Trigonal TiRu3CN3 from first principles

This crystal was derived from TiMo3CN3 (P3m1; itself made from MoN by substitution) by replacing Mo by Ru.

PBE: plane-wave DFT (VASP), gave the structure
PET-OMat-S: machine-learned potential, relaxed for itself

Computing times, on virtual CPUs of a shared server
Method | k-points | One run
PBE (VASP) | 15×15×3 | 2.3 min on 1 CPU
LAK (VASP) | 15×15×3 | 2.6 min on 2 CPUs
PET-OMat-S | n/a | under 1 s on 1 CPU
One run is the wall time to compute the 8-atom cell from scratch, at fixed geometry with those k-points, plus any analysis of its bands, orbitals and charges, which differs between methods.

A machine-learned potential finds that this structure, once disturbed, distorts and gains at least 124 meV per atom. The density of states is a broadened average over interpolated bands, and can be 20% or more from the value at the Fermi level itself. The formation energy's elemental references include diamond-cubic C.

Method | Formation energy (eV/atom) | Volume per atom (Å³) | Density of states at E_F (states/eV per atom)
PBE | 0.182 | 10.40 | 0.56
PET-OMat-S | 0.140 | 10.54 | n/a

It has no band gap in PBE, and the states at the Fermi level are mainly Ru d.

At 0 K, PET-OMat-S finds it unstable, with imaginary vibration at the zone centre (down to 119i cm⁻¹). In PBE it is unstable against its elements.

The crystal is trigonal, P3m1 (No. 156), with a = 2.941 Å, c = 11.113 Å. Its sites are C 1a (0, 0, 0.1194); N 1c (2/3, 1/3, 0.6035), 1a (0, 0, 0.3653), 1c (2/3, 1/3, 0.8554); Ti 1b (1/3, 2/3, 0.2650); Ru 1b (1/3, 2/3, 0.7701), 1b (1/3, 2/3, 0.5068), 1b (1/3, 2/3, 0.0145).